Relaxed structures: Ga2AlN3

In Ga2AlN3, one Al atom in 8 (site 2 of 2) was replaced by Mg, In or Hg. All runs used one cell of 48 atoms, in which the atoms and the lattice relaxed.

Ga2AlN3 (Pm), relaxed in r2SCAN+rVV10:
{"group": "Pm", "cell": {"a": 5.445, "b": 3.145, "c": 7.703, "beta": 90.04}, "sites": [["Al", "1a", 0.6664, 0, 0.3311], ["Al", "1b", 0.5015, 0.5, 0.0025], ["Ga", "1a", 0.3356, 0, 0.6689], ["Ga", "1a", 0.9982, 0, 0.0001], ["Ga", "1b", 0.1674, 0.5, 0.3335], ["Ga", "1b", 0.831, 0.5, 0.6639], ["N", "1a", 0.3415, 0, 0.4167], ["N", "1a", 0.6591, 0, 0.0854], ["N", "1a", 0.999, 0, 0.7481], ["N", "1b", 0.1734, 0.5, 0.0812], ["N", "1b", 0.5011, 0.5, 0.7581], ["N", "1b", 0.8256, 0.5, 0.4104]]}

Mg substituting for Al (site 2 of 2) in Ga2AlN3 (Pm), 1 in 8, spin-polarized, relaxed in r2SCAN:
48
Lattice="-5.4705 -6.3209 0.0082 -5.4705 6.3209 0.0082 5.482 0 -7.7462" pbc="T T T"
N 2.757 -1.576 -5.874
N 2.757 1.576 -5.874
N 0.01 -3.138 -5.809
N -2.735 -1.595 -5.836
N -5.467 0 -5.787
N -0.002 0 -5.79
N -2.735 1.595 -5.836
N 0.01 3.138 -5.809
Ga -3.629 -3.177 -5.157
Ga -3.629 0 -5.163
Ga 1.846 0 -5.182
Ga -3.629 3.177 -5.157
Ga -0.901 -4.724 -5.137
Ga -0.922 -1.579 -5.128
Ga -0.922 1.579 -5.128
Ga -0.901 4.724 -5.137
N 1.743 0 -3.271
N -3.587 -3.182 -3.214
N -6.351 -1.693 -3.217
N -0.971 -1.568 -3.174
N -3.603 0 -3.217
N -0.971 1.568 -3.174
N -6.351 1.693 -3.217
N -3.587 3.182 -3.214
Ga -4.569 -4.743 -2.575
Al -1.811 -3.158 -2.562
Ga -4.545 -1.596 -2.586
Mg -7.274 0 -2.556
Al -1.83 0 -2.556
Ga -4.545 1.596 -2.586
Al -1.811 3.158 -2.562
Ga -4.569 4.743 -2.575
N -1.862 0 -0.657
N -4.524 -4.737 -0.62
N -7.335 -3.159 -0.647
N -4.515 -1.575 -0.629
N -4.515 1.575 -0.629
N -7.335 3.159 -0.647
N -4.524 4.737 -0.62
N -7.342 0 -0.51
Ga -5.478 -3.15 -0.005
Al -8.198 -1.58 0.012
Al -2.723 -1.581 -0.02
Ga -5.486 0 0
Ga -0.006 0 -0.006
Al -8.198 1.58 0.012
Al -2.723 1.581 -0.02
Ga -5.478 3.15 -0.005

Mg substituting for Al (site 2 of 2) in Ga2AlN3 (Pm), 1 in 8, spin-polarized, relaxed in PBEsol:
48
Lattice="-5.4706 -6.3247 0.0042 -5.4706 6.3247 0.0042 5.4766 0 -7.7504" pbc="T T T"
N 2.752 -1.576 -5.875
N 2.752 1.576 -5.875
N 0.006 -3.14 -5.817
N -2.74 -1.596 -5.841
N -5.471 0 -5.799
N -0.005 0 -5.799
N -2.74 1.596 -5.841
N 0.006 3.14 -5.817
Ga -3.634 -3.179 -5.164
Ga -3.633 0 -5.17
Ga 1.838 0 -5.181
Ga -3.634 3.179 -5.164
Ga -0.905 -4.727 -5.144
Ga -0.925 -1.578 -5.135
Ga -0.925 1.578 -5.135
Ga -0.905 4.727 -5.144
N 1.744 0 -3.272
N -3.591 -3.184 -3.22
N -6.35 -1.692 -3.229
N -0.97 -1.57 -3.182
N -3.608 0 -3.224
N -0.97 1.57 -3.182
N -6.35 1.692 -3.229
N -3.591 3.184 -3.22
Ga -4.57 -4.748 -2.581
Al -1.812 -3.16 -2.566
Ga -4.546 -1.597 -2.59
Mg -7.278 0 -2.562
Al -1.83 0 -2.561
Ga -4.546 1.597 -2.59
Al -1.812 3.16 -2.566
Ga -4.57 4.748 -2.581
N -7.334 -3.161 -0.652
N -1.861 0 -0.658
N -7.334 3.161 -0.652
N -4.527 -4.74 -0.625
N -4.518 -1.575 -0.634
N -4.518 1.575 -0.634
N -4.527 4.74 -0.625
N -7.341 0 -0.517
Ga -5.478 -3.152 -0.01
Al -8.198 -1.579 0.006
Al -2.724 -1.582 -0.021
Ga -5.489 0 -0.002
Ga -0.006 0 -0.006
Al -8.198 1.579 0.006
Al -2.724 1.582 -0.021
Ga -5.478 3.152 -0.01

Mg substituting for Al (site 2 of 2) in Ga2AlN3 (Pm), 1 in 8, spin-polarized, relaxed in r2SCAN+rVV10:
48
Lattice="-5.4609 -6.3095 0.0084 -5.4609 6.3095 0.0084 5.4728 0 -7.7325" pbc="T T T"
N 2.752 -1.573 -5.863
N 2.752 1.573 -5.863
N 0.011 -3.133 -5.799
N -2.73 -1.592 -5.825
N -5.457 0 -5.777
N -0.002 0 -5.78
N -2.73 1.592 -5.825
N 0.011 3.133 -5.799
Ga -3.622 0 -5.154
Ga 1.844 0 -5.173
Ga -0.899 -4.716 -5.128
Ga -3.623 -3.172 -5.148
Ga -0.92 -1.576 -5.119
Ga -0.92 1.576 -5.119
Ga -3.623 3.172 -5.148
Ga -0.899 4.716 -5.128
N 1.74 0 -3.265
N -3.581 -3.176 -3.208
N -6.34 -1.688 -3.211
N -0.969 -1.566 -3.169
N -3.597 0 -3.211
N -0.969 1.566 -3.169
N -6.34 1.688 -3.211
N -3.581 3.176 -3.208
Ga -4.561 -4.734 -2.57
Al -1.808 -3.153 -2.557
Ga -4.537 -1.593 -2.581
Mg -7.261 0 -2.552
Al -1.826 0 -2.552
Ga -4.537 1.593 -2.581
Al -1.808 3.153 -2.557
Ga -4.561 4.734 -2.57
N -1.858 0 -0.655
N -4.517 -4.728 -0.619
N -7.322 -3.153 -0.645
N -4.507 -1.572 -0.628
N -4.507 1.572 -0.628
N -7.322 3.153 -0.645
N -4.517 4.728 -0.619
N -7.329 0 -0.509
Ga -5.469 -3.144 -0.005
Al -8.184 -1.578 0.012
Al -2.718 -1.578 -0.02
Ga -5.476 0 -0.001
Ga -0.006 0 -0.006
Al -8.184 1.578 0.012
Al -2.718 1.578 -0.02
Ga -5.469 3.144 -0.005

In substituting for Al (site 2 of 2) in Ga2AlN3 (Pm), 1 in 8, relaxed in r2SCAN:
48
Lattice="-5.4853 -6.3391 -0.0013 -5.4853 6.3391 -0.0013 5.4834 0 -7.7582" pbc="T T T"
Al -2.753 -1.603 -7.732
Ga 0.004 0 -7.734
Al -2.753 1.603 -7.732
N 2.756 -1.578 -5.885
N 2.756 1.578 -5.885
N 0.004 -3.137 -5.83
N -2.758 -1.603 -5.847
N -5.491 0 -5.81
N -0.018 0 -5.804
N -2.758 1.603 -5.847
N 0.004 3.137 -5.83
Ga -0.903 -4.724 -5.196
Ga -3.648 -3.193 -5.179
Ga -3.65 0 -5.183
Ga 1.819 0 -5.219
Ga -3.648 3.193 -5.179
Ga -0.903 4.724 -5.196
Ga -0.938 -1.579 -5.148
Ga -0.938 1.579 -5.148
N -6.334 -1.749 -3.261
N 1.686 0 -3.296
N -6.334 1.749 -3.261
N -3.595 -3.206 -3.228
N -0.989 -1.57 -3.185
N -3.617 0 -3.231
N -0.989 1.57 -3.185
N -3.595 3.206 -3.228
Ga -4.614 -4.743 -2.587
Al -1.826 -3.143 -2.571
Ga -4.521 -1.612 -2.597
In -7.306 0 -2.577
Al -1.841 0 -2.567
Ga -4.521 1.612 -2.597
Al -1.826 3.143 -2.571
Ga -4.614 4.743 -2.587
N -7.357 -3.164 -0.663
N -1.867 0 -0.663
N -7.357 3.164 -0.663
N -4.537 -4.751 -0.63
N -4.526 -1.577 -0.642
N -4.526 1.577 -0.642
N -4.537 4.751 -0.63
N -7.364 0 -0.463
Ga -5.491 -3.154 -0.014
Al -2.73 -1.583 -0.021
Ga -0.007 0 -0.004
Al -2.73 1.583 -0.021
Ga -5.491 3.154 -0.014

In substituting for Al (site 2 of 2) in Ga2AlN3 (Pm), 1 in 8, relaxed in PBEsol:
48
Lattice="-5.4873 -6.3421 -0.0014 -5.4873 6.3421 -0.0014 5.4853 0 -7.7614" pbc="T T T"
Al -2.754 -1.605 -7.736
Ga 0.005 0 -7.738
Al -2.754 1.605 -7.736
N 2.757 -1.579 -5.884
N 2.757 1.579 -5.884
N 0.004 -3.14 -5.833
N -2.759 -1.603 -5.847
N -5.492 0 -5.814
N -0.018 0 -5.806
N -2.759 1.603 -5.847
N 0.004 3.14 -5.833
Ga -0.904 -4.728 -5.198
Ga -3.65 -3.194 -5.181
Ga -0.938 -1.58 -5.152
Ga -3.652 0 -5.185
Ga 1.82 0 -5.22
Ga -0.938 1.58 -5.152
Ga -3.65 3.194 -5.181
Ga -0.904 4.728 -5.198
N -6.335 -1.745 -3.263
N 1.688 0 -3.296
N -6.335 1.745 -3.263
N -3.6 -3.208 -3.23
N -0.987 -1.572 -3.19
N -3.62 0 -3.233
N -0.987 1.572 -3.19
N -3.6 3.208 -3.23
Ga -4.616 -4.745 -2.587
Al -1.827 -3.146 -2.572
Ga -4.522 -1.611 -2.597
In -7.31 0 -2.577
Al -1.84 0 -2.57
Ga -4.522 1.611 -2.597
Al -1.827 3.146 -2.572
Ga -4.616 4.745 -2.587
N -7.357 -3.166 -0.662
N -1.866 0 -0.662
N -7.357 3.166 -0.662
N -4.541 -4.753 -0.631
N -4.53 -1.578 -0.643
N -4.53 1.578 -0.643
N -4.541 4.753 -0.631
N -7.364 0 -0.464
Ga -5.493 -3.155 -0.015
Al -2.73 -1.584 -0.021
Ga -0.007 0 -0.004
Al -2.73 1.584 -0.021
Ga -5.493 3.155 -0.015

In substituting for Al (site 2 of 2) in Ga2AlN3 (Pm), 1 in 8, relaxed in r2SCAN+rVV10:
48
Lattice="-5.4752 -6.3275 -0.0013 -5.4752 6.3275 -0.0013 5.4733 0 -7.7439" pbc="T T T"
Al -2.748 -1.6 -7.718
Ga 0.004 0 -7.721
Al -2.748 1.6 -7.718
N 2.751 -1.575 -5.874
N 2.751 1.575 -5.874
N 0.004 -3.131 -5.819
N -2.753 -1.6 -5.836
N -5.481 0 -5.8
N -0.018 0 -5.793
N -2.753 1.6 -5.836
N 0.004 3.131 -5.819
Ga -0.902 -4.716 -5.187
Ga -3.642 -3.188 -5.169
Ga -3.644 0 -5.173
Ga 1.816 0 -5.209
Ga -3.642 3.188 -5.169
Ga -0.902 4.716 -5.187
Ga -0.937 -1.576 -5.139
Ga -0.937 1.576 -5.139
N -6.321 -1.746 -3.255
N 1.682 0 -3.29
N -6.321 1.746 -3.255
N -3.589 -3.201 -3.222
N -0.987 -1.567 -3.18
N -3.611 0 -3.225
N -0.987 1.567 -3.18
N -3.589 3.201 -3.222
Ga -4.606 -4.734 -2.582
Al -1.823 -3.137 -2.566
Ga -4.512 -1.608 -2.592
In -7.292 0 -2.573
Al -1.837 0 -2.563
Ga -4.512 1.608 -2.592
Al -1.823 3.137 -2.566
Ga -4.606 4.734 -2.582
N -7.343 -3.158 -0.661
N -1.864 0 -0.661
N -7.343 3.158 -0.661
N -4.529 -4.742 -0.628
N -4.518 -1.574 -0.641
N -4.518 1.574 -0.641
N -4.529 4.742 -0.628
N -7.35 0 -0.462
Ga -5.481 -3.148 -0.015
Al -2.725 -1.58 -0.021
Ga -0.007 0 -0.004
Al -2.725 1.58 -0.021
Ga -5.481 3.148 -0.015

Hg substituting for Al (site 2 of 2) in Ga2AlN3 (Pm), 1 in 8, relaxed in r2SCAN:
48
Lattice="-5.4896 -6.353 0.0132 -5.4896 6.353 0.0132 5.5082 0 -7.7735" pbc="T T T"
Ga 0.034 0 -7.754
Al -2.736 -1.616 -7.724
Al -2.736 1.616 -7.724
N 2.777 -1.582 -5.895
N 2.777 1.582 -5.895
N 0.022 -3.136 -5.84
N -2.75 -1.615 -5.83
N -5.477 0 -5.802
N -0.003 0 -5.799
N -2.75 1.615 -5.83
N 0.022 3.136 -5.84
Ga -0.882 -4.734 -5.195
Ga -3.64 -3.206 -5.165
Ga -3.637 0 -5.175
Ga 1.861 0 -5.231
Ga -3.64 3.206 -5.165
Ga -0.882 4.734 -5.195
Ga -0.928 -1.588 -5.141
Ga -0.928 1.588 -5.141
N -6.293 -1.831 -3.279
N 1.602 0 -3.329
N -6.293 1.831 -3.279
N -3.589 -3.217 -3.217
N -0.993 -1.568 -3.18
N -3.615 0 -3.223
N -0.993 1.568 -3.18
N -3.589 3.217 -3.217
Ga -4.616 -4.741 -2.57
Al -1.822 -3.154 -2.564
Ga -4.519 -1.611 -2.591
Hg -7.282 0 -2.557
Al -1.838 0 -2.562
Ga -4.519 1.611 -2.591
Al -1.822 3.154 -2.564
Ga -4.616 4.741 -2.57
N -1.868 0 -0.656
N -4.542 -4.759 -0.617
N -7.362 -3.174 -0.641
N -4.527 -1.58 -0.633
N -4.527 1.58 -0.633
N -7.362 3.174 -0.641
N -4.542 4.759 -0.617
N -7.373 0 -0.335
Ga -5.495 -3.156 -0.004
Al -2.728 -1.587 -0.017
Ga -0.005 0 -0.007
Al -2.728 1.587 -0.017
Ga -5.495 3.156 -0.004

Hg substituting for Al (site 2 of 2) in Ga2AlN3 (Pm), 1 in 8, relaxed in PBEsol:
48
Lattice="-5.4923 -6.3527 0.0152 -5.4923 6.3527 0.0152 5.5137 0 -7.7774" pbc="T T T"
Ga 0.037 0 -7.758
Al -2.735 -1.616 -7.727
Al -2.735 1.616 -7.727
N 2.779 -1.582 -5.893
N 2.779 1.582 -5.893
N 0.024 -3.137 -5.842
N -2.749 -1.614 -5.829
N -5.477 0 -5.803
N 0.001 0 -5.8
N -2.749 1.614 -5.829
N 0.024 3.137 -5.842
Ga -0.881 -4.737 -5.197
Ga -3.64 -3.205 -5.165
Ga -3.636 0 -5.177
Ga 1.866 0 -5.228
Ga -3.64 3.205 -5.165
Ga -0.881 4.737 -5.197
Ga -0.925 -1.588 -5.144
Ga -0.925 1.588 -5.144
N -6.298 -1.817 -3.277
N 1.614 0 -3.323
N -6.298 1.817 -3.277
N -3.594 -3.217 -3.218
N -0.989 -1.572 -3.185
N -3.616 0 -3.225
N -0.989 1.572 -3.185
N -3.594 3.217 -3.218
Ga -4.617 -4.741 -2.569
Al -1.823 -3.159 -2.564
Ga -4.52 -1.609 -2.59
Al -1.837 0 -2.563
Ga -4.52 1.609 -2.59
Al -1.823 3.159 -2.564
Ga -4.617 4.741 -2.569
Hg -7.289 0 -2.546
N -1.867 0 -0.655
N -4.548 -4.759 -0.616
N -7.363 -3.174 -0.637
N -4.531 -1.58 -0.633
N -4.531 1.58 -0.633
N -7.363 3.174 -0.637
N -4.548 4.759 -0.616
N -7.375 0 -0.337
Ga -5.498 -3.156 -0.003
Al -2.73 -1.586 -0.016
Ga -0.004 0 -0.008
Al -2.73 1.586 -0.016
Ga -5.498 3.156 -0.003

Hg substituting for Al (site 2 of 2) in Ga2AlN3 (Pm), 1 in 8, relaxed in r2SCAN+rVV10:
48
Lattice="-5.4789 -6.3418 0.0133 -5.4789 6.3418 0.0133 5.4978 0 -7.7585" pbc="T T T"
Al -2.73 -1.614 -7.709
Ga 0.035 0 -7.74
Al -2.73 1.614 -7.709
N 2.771 -1.579 -5.883
N 2.771 1.579 -5.883
N 0.022 -3.13 -5.829
N -2.745 -1.612 -5.818
N -5.467 0 -5.79
N -0.002 0 -5.787
N -2.745 1.612 -5.818
N 0.022 3.13 -5.829
Ga -0.88 -4.726 -5.186
Ga -3.632 -3.201 -5.155
Ga -3.629 0 -5.165
Ga 1.859 0 -5.221
Ga -3.632 3.201 -5.155
Ga -0.88 4.726 -5.186
Ga -0.925 -1.585 -5.131
Ga -0.925 1.585 -5.131
N -6.282 -1.827 -3.272
N 1.6 0 -3.322
N -6.282 1.827 -3.272
N -3.583 -3.212 -3.211
N -0.991 -1.566 -3.174
N -3.608 0 -3.217
N -0.991 1.566 -3.174
N -3.583 3.212 -3.211
Ga -4.607 -4.732 -2.564
Al -1.819 -3.148 -2.559
Ga -4.51 -1.608 -2.586
Hg -7.267 0 -2.551
Al -1.835 0 -2.557
Ga -4.51 1.608 -2.586
Al -1.819 3.148 -2.559
Ga -4.607 4.732 -2.564
N -1.864 0 -0.654
N -4.534 -4.751 -0.615
N -7.348 -3.168 -0.639
N -4.518 -1.577 -0.632
N -4.518 1.577 -0.632
N -7.348 3.168 -0.639
N -4.534 4.751 -0.615
N -7.358 0 -0.334
Ga -5.485 -3.15 -0.004
Al -2.723 -1.584 -0.017
Ga -0.004 0 -0.007
Al -2.723 1.584 -0.017
Ga -5.485 3.15 -0.004
